Relaxed structures: Sn2Si3

In Sn2Si3, a fraction x of the Si atoms was replaced by Ge. Every composition used one cell of 10 atoms with 6 of these sites, and the atoms and the lattice relaxed.

Sn2Si3 (Imm2), relaxed in r2SCAN (our DFT code):
{"group": "Imm2", "cell": {"a": 4.136, "b": 4.167, "c": 29.666}, "sites": [["Si", "2a", 0, 0, 0.5572], ["Si", "2a", 0, 0, 0.7465], ["Si", "2a", 0, 0, 0.9532], ["Si", "2b", 0, 0.5, 0.0998], ["Si", "2b", 0, 0.5, 0.2895], ["Si", "2b", 0, 0.5, 0.7039], ["Sn", "2a", 0, 0, 0.1517], ["Sn", "2a", 0, 0, 0.3408], ["Sn", "2b", 0, 0.5, 0.5052], ["Sn", "2b", 0, 0.5, 0.9023]]}

Sn2Si3 (Imm2), relaxed in PBEsol (our DFT code):
{"group": "Imm2", "cell": {"a": 4.119, "b": 4.161, "c": 29.518}, "sites": [["Si", "2a", 0, 0, 0.5574], ["Si", "2a", 0, 0, 0.7462], ["Si", "2a", 0, 0, 0.9532], ["Si", "2b", 0, 0.5, 0.1], ["Si", "2b", 0, 0.5, 0.2891], ["Si", "2b", 0, 0.5, 0.7042], ["Sn", "2a", 0, 0, 0.1518], ["Sn", "2a", 0, 0, 0.3403], ["Sn", "2b", 0, 0.5, 0.5055], ["Sn", "2b", 0, 0.5, 0.9023]]}

Sn2Si3 (Imm2), relaxed in SOGGA11 (VASP):
{"group": "Imm2", "cell": {"a": 4.053, "b": 4.201, "c": 29.797}, "sites": [["Si", "2a", 0, 0, 0.1008], ["Si", "2a", 0, 0, 0.2871], ["Si", "2a", 0, 0, 0.7052], ["Si", "2b", 0, 0.5, 0.5585], ["Si", "2b", 0, 0.5, 0.7444], ["Si", "2b", 0, 0.5, 0.9536], ["Sn", "2a", 0, 0, 0.5073], ["Sn", "2a", 0, 0, 0.9036], ["Sn", "2b", 0, 0.5, 0.1518], ["Sn", "2b", 0, 0.5, 0.3376]]}

Sn2Si3 (Imm2), relaxed in r2SCAN+rVV10 (our DFT code):
{"group": "Imm2", "cell": {"a": 4.122, "b": 4.156, "c": 29.575}, "sites": [["Si", "2a", 0, 0, 0.5572], ["Si", "2a", 0, 0, 0.7464], ["Si", "2a", 0, 0, 0.9532], ["Si", "2b", 0, 0.5, 0.0998], ["Si", "2b", 0, 0.5, 0.2895], ["Si", "2b", 0, 0.5, 0.704], ["Sn", "2a", 0, 0, 0.1517], ["Sn", "2a", 0, 0, 0.3407], ["Sn", "2b", 0, 0.5, 0.5052], ["Sn", "2b", 0, 0.5, 0.9023]]}

Sn2Si3 (Imm2), relaxed in HSE06 (our DFT code):
{"group": "Imm2", "cell": {"a": 4.132, "b": 4.16, "c": 29.627}, "sites": [["Si", "2a", 0, 0, 0.557], ["Si", "2a", 0, 0, 0.7466], ["Si", "2a", 0, 0, 0.9532], ["Si", "2b", 0, 0.5, 0.0998], ["Si", "2b", 0, 0.5, 0.2897], ["Si", "2b", 0, 0.5, 0.7039], ["Sn", "2a", 0, 0, 0.1517], ["Sn", "2a", 0, 0, 0.341], ["Sn", "2b", 0, 0.5, 0.5051], ["Sn", "2b", 0, 0.5, 0.9022]]}

Sn2Si3 (Imm2), relaxed in optB88-vdW (CP2K):
{"group": "Imm2", "cell": {"a": 4.176, "b": 4.215, "c": 29.965}, "sites": [["Si", "2a", 0, 0, 0.1], ["Si", "2a", 0, 0, 0.289], ["Si", "2a", 0, 0, 0.704], ["Si", "2b", 0, 0.5, 0.5575], ["Si", "2b", 0, 0.5, 0.7462], ["Si", "2b", 0, 0.5, 0.9533], ["Sn", "2a", 0, 0, 0.5055], ["Sn", "2a", 0, 0, 0.9022], ["Sn", "2b", 0, 0.5, 0.1518], ["Sn", "2b", 0, 0.5, 0.3404]]}

Sn4Si5Ge (Imm2), relaxed in PBEsol (our DFT code):
{"group": "Imm2", "cell": {"a": 4.143, "b": 4.176, "c": 29.621}, "sites": [["Ge", "2a", 0, 0, 0.1], ["Si", "2a", 0, 0, 0.2895], ["Si", "2a", 0, 0, 0.7053], ["Si", "2b", 0, 0.5, 0.5558], ["Si", "2b", 0, 0.5, 0.7471], ["Si", "2b", 0, 0.5, 0.9524], ["Sn", "2a", 0, 0, 0.5043], ["Sn", "2a", 0, 0, 0.9018], ["Sn", "2b", 0, 0.5, 0.1534], ["Sn", "2b", 0, 0.5, 0.3404]]}

Sn4Si5Ge (Imm2), relaxed in r2SCAN+rVV10 (our DFT code):
{"group": "Imm2", "cell": {"a": 4.143, "b": 4.17, "c": 29.663}, "sites": [["Ge", "2b", 0, 0.5, 0.0998], ["Si", "2a", 0, 0, 0.5557], ["Si", "2a", 0, 0, 0.7472], ["Si", "2a", 0, 0, 0.9525], ["Si", "2b", 0, 0.5, 0.2898], ["Si", "2b", 0, 0.5, 0.7049], ["Sn", "2a", 0, 0, 0.1531], ["Sn", "2a", 0, 0, 0.3408], ["Sn", "2b", 0, 0.5, 0.5042], ["Sn", "2b", 0, 0.5, 0.9019]]}

Sn4Si5Ge (Imm2), relaxed in HSE06 (our DFT code):
{"group": "Imm2", "cell": {"a": 4.154, "b": 4.176, "c": 29.728}, "sites": [["Ge", "2b", 0, 0.5, 0.0998], ["Si", "2a", 0, 0, 0.5555], ["Si", "2a", 0, 0, 0.7473], ["Si", "2a", 0, 0, 0.9525], ["Si", "2b", 0, 0.5, 0.2901], ["Si", "2b", 0, 0.5, 0.7048], ["Sn", "2a", 0, 0, 0.1532], ["Sn", "2a", 0, 0, 0.3411], ["Sn", "2b", 0, 0.5, 0.504], ["Sn", "2b", 0, 0.5, 0.9018]]}

Sn4Si5Ge (Imm2), relaxed in optB88-vdW (CP2K):
{"group": "Imm2", "cell": {"a": 4.21, "b": 4.235, "c": 30.121}, "sites": [["Ge", "2b", 0, 0.5, 0.1001], ["Si", "2a", 0, 0, 0.5554], ["Si", "2a", 0, 0, 0.7473], ["Si", "2a", 0, 0, 0.9524], ["Si", "2b", 0, 0.5, 0.2895], ["Si", "2b", 0, 0.5, 0.7053], ["Sn", "2a", 0, 0, 0.1538], ["Sn", "2a", 0, 0, 0.3405], ["Sn", "2b", 0, 0.5, 0.5041], ["Sn", "2b", 0, 0.5, 0.9016]]}

Sn2SiGe2 (Imm2), relaxed in PBEsol (our DFT code):
{"group": "Imm2", "cell": {"a": 4.19, "b": 4.234, "c": 30.03}, "sites": [["Ge", "2a", 0, 0, 0.2894], ["Ge", "2a", 0, 0, 0.7038], ["Ge", "2b", 0, 0.5, 0.5576], ["Ge", "2b", 0, 0.5, 0.9528], ["Si", "2a", 0, 0, 0.101], ["Si", "2b", 0, 0.5, 0.7462], ["Sn", "2a", 0, 0, 0.5055], ["Sn", "2a", 0, 0, 0.9015], ["Sn", "2b", 0, 0.5, 0.151], ["Sn", "2b", 0, 0.5, 0.3411]]}

Sn2SiGe2 (Imm2), relaxed in SOGGA11 (VASP):
{"group": "Imm2", "cell": {"a": 4.157, "b": 4.27, "c": 30.071}, "sites": [["Ge", "2a", 0, 0, 0.2875], ["Ge", "2a", 0, 0, 0.7046], ["Ge", "2b", 0, 0.5, 0.5588], ["Ge", "2b", 0, 0.5, 0.9533], ["Si", "2a", 0, 0, 0.1018], ["Si", "2b", 0, 0.5, 0.7446], ["Sn", "2a", 0, 0, 0.507], ["Sn", "2a", 0, 0, 0.9023], ["Sn", "2b", 0, 0.5, 0.1511], ["Sn", "2b", 0, 0.5, 0.3389]]}

Sn2SiGe2 (Imm2), relaxed in r2SCAN+rVV10 (our DFT code):
{"group": "Imm2", "cell": {"a": 4.193, "b": 4.216, "c": 29.982}, "sites": [["Ge", "2a", 0, 0, 0.5574], ["Ge", "2a", 0, 0, 0.9529], ["Ge", "2b", 0, 0.5, 0.2897], ["Ge", "2b", 0, 0.5, 0.7036], ["Si", "2a", 0, 0, 0.7464], ["Si", "2b", 0, 0.5, 0.1007], ["Sn", "2a", 0, 0, 0.151], ["Sn", "2a", 0, 0, 0.3416], ["Sn", "2b", 0, 0.5, 0.5051], ["Sn", "2b", 0, 0.5, 0.9014]]}

Sn2SiGe2 (Imm2), relaxed in HSE06 (our DFT code):
{"group": "Imm2", "cell": {"a": 4.211, "b": 4.229, "c": 30.074}, "sites": [["Ge", "2a", 0, 0, 0.5572], ["Ge", "2a", 0, 0, 0.9529], ["Ge", "2b", 0, 0.5, 0.29], ["Ge", "2b", 0, 0.5, 0.7034], ["Si", "2a", 0, 0, 0.7466], ["Si", "2b", 0, 0.5, 0.1008], ["Sn", "2a", 0, 0, 0.1509], ["Sn", "2a", 0, 0, 0.342], ["Sn", "2b", 0, 0.5, 0.5049], ["Sn", "2b", 0, 0.5, 0.9013]]}

Sn2SiGe2 (Imm2), relaxed in optB88-vdW (CP2K):
{"group": "Imm2", "cell": {"a": 4.28, "b": 4.317, "c": 30.687}, "sites": [["Ge", "2a", 0, 0, 0.2896], ["Ge", "2a", 0, 0, 0.7034], ["Ge", "2b", 0, 0.5, 0.5577], ["Ge", "2b", 0, 0.5, 0.9529], ["Si", "2a", 0, 0, 0.1013], ["Si", "2b", 0, 0.5, 0.7461], ["Sn", "2a", 0, 0, 0.5055], ["Sn", "2a", 0, 0, 0.9012], ["Sn", "2b", 0, 0.5, 0.1508], ["Sn", "2b", 0, 0.5, 0.3414]]}

Sn4SiGe5 (Imm2), relaxed in r2SCAN (our DFT code):
{"group": "Imm2", "cell": {"a": 4.236, "b": 4.249, "c": 30.205}, "sites": [["Ge", "2a", 0, 0, 0.5558], ["Ge", "2a", 0, 0, 0.9522], ["Ge", "2b", 0, 0.5, 0.1008], ["Ge", "2b", 0, 0.5, 0.2902], ["Ge", "2b", 0, 0.5, 0.7045], ["Si", "2a", 0, 0, 0.7472], ["Sn", "2a", 0, 0, 0.1525], ["Sn", "2a", 0, 0, 0.3418], ["Sn", "2b", 0, 0.5, 0.504], ["Sn", "2b", 0, 0.5, 0.901]]}

Sn4SiGe5 (Imm2), relaxed in PBEsol (our DFT code):
{"group": "Imm2", "cell": {"a": 4.221, "b": 4.247, "c": 30.15}, "sites": [["Ge", "2a", 0, 0, 0.556], ["Ge", "2a", 0, 0, 0.9521], ["Ge", "2b", 0, 0.5, 0.101], ["Ge", "2b", 0, 0.5, 0.2898], ["Ge", "2b", 0, 0.5, 0.7049], ["Si", "2a", 0, 0, 0.7471], ["Sn", "2a", 0, 0, 0.1527], ["Sn", "2a", 0, 0, 0.3413], ["Sn", "2b", 0, 0.5, 0.5042], ["Sn", "2b", 0, 0.5, 0.901]]}

Sn4SiGe5 (Imm2), relaxed in r2SCAN+rVV10 (our DFT code):
{"group": "Imm2", "cell": {"a": 4.218, "b": 4.232, "c": 30.085}, "sites": [["Ge", "2a", 0, 0, 0.1008], ["Ge", "2a", 0, 0, 0.2901], ["Ge", "2a", 0, 0, 0.7046], ["Ge", "2b", 0, 0.5, 0.5558], ["Ge", "2b", 0, 0.5, 0.9523], ["Si", "2b", 0, 0.5, 0.7472], ["Sn", "2a", 0, 0, 0.504], ["Sn", "2a", 0, 0, 0.901], ["Sn", "2b", 0, 0.5, 0.1525], ["Sn", "2b", 0, 0.5, 0.3417]]}

Sn4SiGe5 (Imm2), relaxed in HSE06 (our DFT code):
{"group": "Imm2", "cell": {"a": 4.236, "b": 4.248, "c": 30.185}, "sites": [["Ge", "2a", 0, 0, 0.1008], ["Ge", "2a", 0, 0, 0.2905], ["Ge", "2a", 0, 0, 0.7044], ["Ge", "2b", 0, 0.5, 0.5556], ["Ge", "2b", 0, 0.5, 0.9521], ["Si", "2b", 0, 0.5, 0.7474], ["Sn", "2a", 0, 0, 0.5038], ["Sn", "2a", 0, 0, 0.9009], ["Sn", "2b", 0, 0.5, 0.1525], ["Sn", "2b", 0, 0.5, 0.342]]}

Sn4SiGe5 (Imm2), relaxed in optB88-vdW (CP2K):
{"group": "Imm2", "cell": {"a": 4.318, "b": 4.339, "c": 30.844}, "sites": [["Ge", "2a", 0, 0, 0.1012], ["Ge", "2a", 0, 0, 0.2901], ["Ge", "2a", 0, 0, 0.7047], ["Ge", "2b", 0, 0.5, 0.5557], ["Ge", "2b", 0, 0.5, 0.9519], ["Si", "2b", 0, 0.5, 0.7472], ["Sn", "2a", 0, 0, 0.504], ["Sn", "2a", 0, 0, 0.9006], ["Sn", "2b", 0, 0.5, 0.1528], ["Sn", "2b", 0, 0.5, 0.3416]]}

Sn2Ge3 (Imm2), relaxed in PBEsol (our DFT code):
{"group": "Imm2", "cell": {"a": 4.244, "b": 4.273, "c": 30.302}, "sites": [["Ge", "2a", 0, 0, 0.5555], ["Ge", "2a", 0, 0, 0.747], ["Ge", "2a", 0, 0, 0.9526], ["Ge", "2b", 0, 0.5, 0.1001], ["Ge", "2b", 0, 0.5, 0.2919], ["Ge", "2b", 0, 0.5, 0.7028], ["Sn", "2a", 0, 0, 0.1513], ["Sn", "2a", 0, 0, 0.3426], ["Sn", "2b", 0, 0.5, 0.5042], ["Sn", "2b", 0, 0.5, 0.902]]}

Sn2Ge3 (Imm2), relaxed in SOGGA11 (VASP):
{"group": "Imm2", "cell": {"a": 4.229, "b": 4.291, "c": 30.3}, "sites": [["Ge", "2a", 0, 0, 0.1003], ["Ge", "2a", 0, 0, 0.2906], ["Ge", "2a", 0, 0, 0.7035], ["Ge", "2b", 0, 0.5, 0.5562], ["Ge", "2b", 0, 0.5, 0.7462], ["Ge", "2b", 0, 0.5, 0.9529], ["Sn", "2a", 0, 0, 0.5051], ["Sn", "2a", 0, 0, 0.9024], ["Sn", "2b", 0, 0.5, 0.1514], ["Sn", "2b", 0, 0.5, 0.3412]]}

Sn2Ge3 (Imm2), relaxed in r2SCAN+rVV10 (our DFT code):
{"group": "Imm2", "cell": {"a": 4.241, "b": 4.257, "c": 30.21}, "sites": [["Ge", "2a", 0, 0, 0.5554], ["Ge", "2a", 0, 0, 0.7472], ["Ge", "2a", 0, 0, 0.9527], ["Ge", "2b", 0, 0.5, 0.1], ["Ge", "2b", 0, 0.5, 0.292], ["Ge", "2b", 0, 0.5, 0.7027], ["Sn", "2a", 0, 0, 0.1513], ["Sn", "2a", 0, 0, 0.3429], ["Sn", "2b", 0, 0.5, 0.5041], ["Sn", "2b", 0, 0.5, 0.9019]]}

Sn2Ge3 (Imm2), relaxed in HSE06 (our DFT code):
{"group": "Imm2", "cell": {"a": 4.262, "b": 4.274, "c": 30.307}, "sites": [["Ge", "2a", 0, 0, 0.5551], ["Ge", "2a", 0, 0, 0.7474], ["Ge", "2a", 0, 0, 0.9526], ["Ge", "2b", 0, 0.5, 0.1], ["Ge", "2b", 0, 0.5, 0.2923], ["Ge", "2b", 0, 0.5, 0.7026], ["Sn", "2a", 0, 0, 0.1512], ["Sn", "2a", 0, 0, 0.3433], ["Sn", "2b", 0, 0.5, 0.5038], ["Sn", "2b", 0, 0.5, 0.9018]]}

Sn2Ge3 (Imm2), relaxed in optB88-vdW (CP2K):
{"group": "Imm2", "cell": {"a": 4.353, "b": 4.375, "c": 31.0}, "sites": [["Ge", "2a", 0, 0, 0.5552], ["Ge", "2a", 0, 0, 0.7472], ["Ge", "2a", 0, 0, 0.9525], ["Ge", "2b", 0, 0.5, 0.1002], ["Ge", "2b", 0, 0.5, 0.2923], ["Ge", "2b", 0, 0.5, 0.7026], ["Sn", "2a", 0, 0, 0.1513], ["Sn", "2a", 0, 0, 0.3431], ["Sn", "2b", 0, 0.5, 0.504], ["Sn", "2b", 0, 0.5, 0.9017]]}
